Orthorhombic Ru4Ni5Pt from first principles

This crystal was built from Co2Pt3 (I4/mmm) by replacing 83.3% of the Pt by Ni in an ordered pattern, then replacing Co by Ru.

How was it computed?
PBEsol: plane-wave DFT, gave the structure
HSE06: hybrid DFT, at the PBEsol geometry
PET-OMat-S: machine-learned potential, relaxed for itself

Computing times, on virtual CPUs of a shared AMD EPYC server
Method | k-points | One run
PBEsol | 9×9×9 | 1.9 min on 2 CPUs
r2SCAN | 9×9×9 | 2.9 min on 1 CPU
HSE06 | 9×9×9 | 3.3 min on 16 CPUs
PET-OMat-S | n/a | under 1 s on 1 CPU
One run is the wall time to compute the 10-atom cell from scratch, at fixed geometry with those k-points, plus any analysis of its bands, orbitals and charges, which differs between methods.

The properties listed below are for a state with no moment on Ni. HSE06 tends to make a metal's bands too wide and its moments too large, so a GGA is often nearer to measurement. The density of states is a broadened average over interpolated bands, and can be 20% or more from the value at the Fermi level itself.

Where are the atoms?
{"space_group": "Amm2 (No. 38)", "abc_angstrom": [3.646, 3.646, 18.204], "angles": [90, 90, 90], "sites": [["Ru", "2a", 0, 0, 0.5973], ["Ru", "2b", 0.5, 0, 0.0975], ["Ru", "2b", 0.5, 0, 0.899], ["Ru", "2a", 0, 0, 0.3994], ["Ni", "2a", 0, 0, 0.9983], ["Ni", "2b", 0.5, 0, 0.4992], ["Ni", "2a", 0, 0, 0.803], ["Ni", "2b", 0.5, 0, 0.303], ["Ni", "2b", 0.5, 0, 0.7002], ["Pt", "2a", 0, 0, 0.2031]]}

What does the calculation predict?
Property | Method and value
Formation energy (eV/atom) | PBEsol gives 0.101, PET-OMat-S gives 0.103
Volume per atom (Å³) | PBEsol gives 12.10, PET-OMat-S gives 12.53
Bulk modulus (GPa) | PET-OMat-S gives 235
Density of states at E_F (states/eV per atom) | PBEsol gives 1.42, HSE06 gives 0.80

It has no band gap in PBEsol, and the states at the Fermi level are mainly Ni d and Ru d. It has none in HSE06 either.

What is known of its stability?
At 0 K, PET-OMat-S finds no imaginary vibration in a supercell of 40 atoms. In PBEsol it is unstable against its elements.